Relaxed structures: YAuCuSi2

In YAuCuSi2, every Au atom was replaced by Zn, Rh or Ag. Each began in the structure of YAuCuSi2, and the atoms and the lattice relaxed within its symmetry.

YAuCuSi2 (I-4m2), relaxed in LDA (GPAW):
{"group": "I-4m2", "cell": {"a": 4.014, "c": 10.108}, "sites": [["Au", "2d", 0, 0.5, 0.75], ["Cu", "2c", 0, 0.5, 0.25], ["Si", "4e", 0, 0, 0.387], ["Y", "2a", 0, 0, 0]]}

YAuCuSi2 (I-4m2), relaxed in r2SCAN-L (VASP):
{"group": "I-4m2", "cell": {"a": 4.079, "c": 10.275}, "sites": [["Au", "2d", 0, 0.5, 0.75], ["Cu", "2c", 0, 0.5, 0.25], ["Si", "4e", 0, 0, 0.3883], ["Y", "2a", 0, 0, 0]]}

YAuCuSi2 (I-4m2), relaxed in MS2 (GPAW):
{"group": "I-4m2", "cell": {"a": 4.068, "c": 10.159}, "sites": [["Au", "2d", 0, 0.5, 0.75], ["Cu", "2c", 0, 0.5, 0.25], ["Si", "4e", 0, 0, 0.387], ["Y", "2a", 0, 0, 0]]}

YAuCuSi2 (I-4m2), relaxed in HSE06 (our DFT code):
{"group": "I-4m2", "cell": {"a": 4.066, "c": 10.279}, "sites": [["Au", "2d", 0, 0.5, 0.75], ["Cu", "2c", 0, 0.5, 0.25], ["Si", "4e", 0, 0, 0.3882], ["Y", "2a", 0, 0, 0]]}

YZnCuSi2 (I-4m2), relaxed in PBEsol (our DFT code):
{"group": "I-4m2", "cell": {"a": 3.965, "c": 10.115}, "sites": [["Cu", "2c", 0, 0.5, 0.25], ["Si", "4e", 0, 0, 0.3856], ["Y", "2a", 0, 0, 0], ["Zn", "2d", 0, 0.5, 0.75]]}

YZnCuSi2 (I-4m2), relaxed in LDA (GPAW):
{"group": "I-4m2", "cell": {"a": 3.926, "c": 10.041}, "sites": [["Cu", "2c", 0, 0.5, 0.25], ["Si", "4e", 0, 0, 0.3854], ["Y", "2a", 0, 0, 0], ["Zn", "2d", 0, 0.5, 0.75]]}

YZnCuSi2 (I-4m2), relaxed in r2SCAN-L (VASP):
{"group": "I-4m2", "cell": {"a": 4.015, "c": 10.149}, "sites": [["Cu", "2c", 0, 0.5, 0.25], ["Si", "4e", 0, 0, 0.386], ["Y", "2a", 0, 0, 0], ["Zn", "2d", 0, 0.5, 0.75]]}

YZnCuSi2 (I-4m2), relaxed in MS2 (GPAW):
{"group": "I-4m2", "cell": {"a": 4.0, "c": 10.072}, "sites": [["Cu", "2c", 0, 0.5, 0.25], ["Si", "4e", 0, 0, 0.3853], ["Y", "2a", 0, 0, 0], ["Zn", "2d", 0, 0.5, 0.75]]}

YZnCuSi2 (I-4m2), relaxed in HSE06 (our DFT code):
{"group": "I-4m2", "cell": {"a": 4.023, "c": 10.188}, "sites": [["Cu", "2c", 0, 0.5, 0.25], ["Si", "4e", 0, 0, 0.3866], ["Y", "2a", 0, 0, 0], ["Zn", "2d", 0, 0.5, 0.75]]}

YRhCuSi2 (I-4m2), relaxed in PBEsol (our DFT code):
{"group": "I-4m2", "cell": {"a": 3.984, "c": 9.891}, "sites": [["Cu", "2c", 0, 0.5, 0.25], ["Rh", "2d", 0, 0.5, 0.75], ["Si", "4e", 0, 0, 0.3806], ["Y", "2a", 0, 0, 0]]}

YRhCuSi2 (I-4m2), relaxed in LDA (GPAW):
{"group": "I-4m2", "cell": {"a": 3.955, "c": 9.839}, "sites": [["Cu", "2c", 0, 0.5, 0.25], ["Rh", "2d", 0, 0.5, 0.75], ["Si", "4e", 0, 0, 0.3809], ["Y", "2a", 0, 0, 0]]}

YRhCuSi2 (I-4m2), relaxed in r2SCAN-L (VASP):
{"group": "I-4m2", "cell": {"a": 4.02, "c": 9.957}, "sites": [["Cu", "2c", 0, 0.5, 0.25], ["Rh", "2d", 0, 0.5, 0.75], ["Si", "4e", 0, 0, 0.3817], ["Y", "2a", 0, 0, 0]]}

YRhCuSi2 (I-4m2), relaxed in MS2 (GPAW):
{"group": "I-4m2", "cell": {"a": 4.01, "c": 9.899}, "sites": [["Cu", "2c", 0, 0.5, 0.25], ["Rh", "2d", 0, 0.5, 0.75], ["Si", "4e", 0, 0, 0.3814], ["Y", "2a", 0, 0, 0]]}

YRhCuSi2 (I-4m2), relaxed in HSE06 (our DFT code):
{"group": "I-4m2", "cell": {"a": 4.036, "c": 9.825}, "sites": [["Cu", "2c", 0, 0.5, 0.25], ["Rh", "2d", 0, 0.5, 0.75], ["Si", "4e", 0, 0, 0.3793], ["Y", "2a", 0, 0, 0]]}

YAgCuSi2 (I-4m2), relaxed in PBEsol (our DFT code):
{"group": "I-4m2", "cell": {"a": 4.016, "c": 10.291}, "sites": [["Ag", "2d", 0, 0.5, 0.75], ["Cu", "2c", 0, 0.5, 0.25], ["Si", "4e", 0, 0, 0.388], ["Y", "2a", 0, 0, 0]]}

YAgCuSi2 (I-4m2), relaxed in LDA (GPAW):
{"group": "I-4m2", "cell": {"a": 3.985, "c": 10.192}, "sites": [["Ag", "2d", 0, 0.5, 0.75], ["Cu", "2c", 0, 0.5, 0.25], ["Si", "4e", 0, 0, 0.3877], ["Y", "2a", 0, 0, 0]]}

YAgCuSi2 (I-4m2), relaxed in r2SCAN-L (VASP):
{"group": "I-4m2", "cell": {"a": 4.055, "c": 10.421}, "sites": [["Ag", "2d", 0, 0.5, 0.75], ["Cu", "2c", 0, 0.5, 0.25], ["Si", "4e", 0, 0, 0.3898], ["Y", "2a", 0, 0, 0]]}

YAgCuSi2 (I-4m2), relaxed in MS2 (GPAW):
{"group": "I-4m2", "cell": {"a": 4.044, "c": 10.29}, "sites": [["Ag", "2d", 0, 0.5, 0.75], ["Cu", "2c", 0, 0.5, 0.25], ["Si", "4e", 0, 0, 0.3882], ["Y", "2a", 0, 0, 0]]}

YAgCuSi2 (I-4m2), relaxed in HSE06 (our DFT code):
{"group": "I-4m2", "cell": {"a": 4.051, "c": 10.44}, "sites": [["Ag", "2d", 0, 0.5, 0.75], ["Cu", "2c", 0, 0.5, 0.25], ["Si", "4e", 0, 0, 0.3898], ["Y", "2a", 0, 0, 0]]}

YRhCuSi2 (I-4m2), held on the lattice of YAuCuSi2, relaxed in r2SCAN (our DFT code):
{"group": "I-4m2", "cell": {"a": 4.074, "c": 10.217}, "sites": [["Cu", "2c", 0, 0.5, 0.25], ["Rh", "2d", 0, 0.5, 0.75], ["Si", "4e", 0, 0, 0.3793], ["Y", "2a", 0, 0, 0]]}

YRhCuSi2 (I-4m2), held on the lattice of YAuCuSi2, relaxed in PBEsol (our DFT code):
{"group": "I-4m2", "cell": {"a": 4.037, "c": 10.187}, "sites": [["Cu", "2c", 0, 0.5, 0.25], ["Rh", "2d", 0, 0.5, 0.75], ["Si", "4e", 0, 0, 0.3799], ["Y", "2a", 0, 0, 0]]}

YRhCuSi2 (I-4m2), held on the lattice of YAuCuSi2, relaxed in LDA (GPAW):
{"group": "I-4m2", "cell": {"a": 4.014, "c": 10.107}, "sites": [["Cu", "2c", 0, 0.5, 0.25], ["Rh", "2d", 0, 0.5, 0.75], ["Si", "4e", 0, 0, 0.3799], ["Y", "2a", 0, 0, 0]]}

YRhCuSi2 (I-4m2), held on the lattice of YAuCuSi2, relaxed in r2SCAN-L (VASP):
{"group": "I-4m2", "cell": {"a": 4.079, "c": 10.274}, "sites": [["Cu", "2c", 0, 0.5, 0.25], ["Rh", "2d", 0, 0.5, 0.75], ["Si", "4e", 0, 0, 0.3812], ["Y", "2a", 0, 0, 0]]}

YRhCuSi2 (I-4m2), held on the lattice of YAuCuSi2, relaxed in MS2 (GPAW):
{"group": "I-4m2", "cell": {"a": 4.068, "c": 10.159}, "sites": [["Cu", "2c", 0, 0.5, 0.25], ["Rh", "2d", 0, 0.5, 0.75], ["Si", "4e", 0, 0, 0.3808], ["Y", "2a", 0, 0, 0]]}

YRhCuSi2 (I-4m2), held on the lattice of YAuCuSi2, relaxed in HSE06 (our DFT code):
{"group": "I-4m2", "cell": {"a": 4.066, "c": 10.281}, "sites": [["Cu", "2c", 0, 0.5, 0.25], ["Rh", "2d", 0, 0.5, 0.75], ["Si", "4e", 0, 0, 0.3797], ["Y", "2a", 0, 0, 0]]}
